Computed properties of Ni2Cu4SnBi7 (Pm)

This crystal was built from NiCu2Sn4 (R-3m) by replacing 87.5% of the Sn by Sb in an ordered pattern, then replacing Sb by Bi.

VASP relaxed the cell in r2SCAN, with PBE PAW potentials (Ni, Cu, Sn_d, Bi_d), a 500 eV cutoff, Gaussian smearing of 0.1 eV. A copy was also relaxed with PBEsol (VASP) and the machine-learned potential MACE-MPA-0.

Computing times, on virtual CPUs of a shared Intel Xeon server
Method | k-points | One run
r2SCAN (VASP) | 7×4×3 | not given
r2SCAN (GPAW) | 7×4×3 | 31 min on 8 CPUs
PBEsol (VASP) | 7×4×3 | not given
TPSS (VASP) | 7×4×3 | not given
mBEEF (VASP) | 7×4×3 | not given
MACE-MPA-0 | n/a | under 1 s on 1 CPU
One run is the wall time to compute the 14-atom cell from scratch, at fixed geometry with those k-points, plus any analysis of its bands, orbitals and charges, which differs between methods.

The properties listed below are for a state with no moment on Ni. The density of states is a broadened average over interpolated bands, and can be 20% or more from the value at the Fermi level itself.

Monoclinic, Pm (No. 6), with a = 7.668 Å, b = 4.400 Å, c = 9.604 Å, β = 105.3°
Ni 1a (0.996, 0, 0.997), 1b (0.502, 1/2, 0.000)
Cu 1a (0.897, 0, 0.721), 1b (0.417, 1/2, 0.726), 1a (0.090, 0, 0.272), 1b (0.594, 1/2, 0.272)
Bi 1a (0.796, 0, 0.404), 1b (0.308, 1/2, 0.399), 1a (0.202, 0, 0.606), 1b (0.123, 1/2, 0.874), 1a (0.625, 0, 0.876), 1b (0.876, 1/2, 0.125), 1a (0.373, 0, 0.122)
Sn 1b (0.701, 1/2, 0.607)

Formation energy (eV/atom): r2SCAN gives 0.138, PBEsol gives 0.070, MACE-MPA-0 gives 0.069
Volume per atom (Å³): r2SCAN gives 22.32, PBEsol gives 21.76, MACE-MPA-0 gives 22.76
Bulk modulus (GPa): MACE-MPA-0 gives 65
Density of states within 0.4 eV of E_F (states/eV per atom): r2SCAN gives 0.42, PBEsol gives 0.44

It has no band gap in r2SCAN, and the states at the Fermi level are mainly Bi p and Ni d.

At 0 K, MACE-MPA-0 finds no imaginary vibration in a supercell of 28 atoms. In r2SCAN it is unstable against its elements.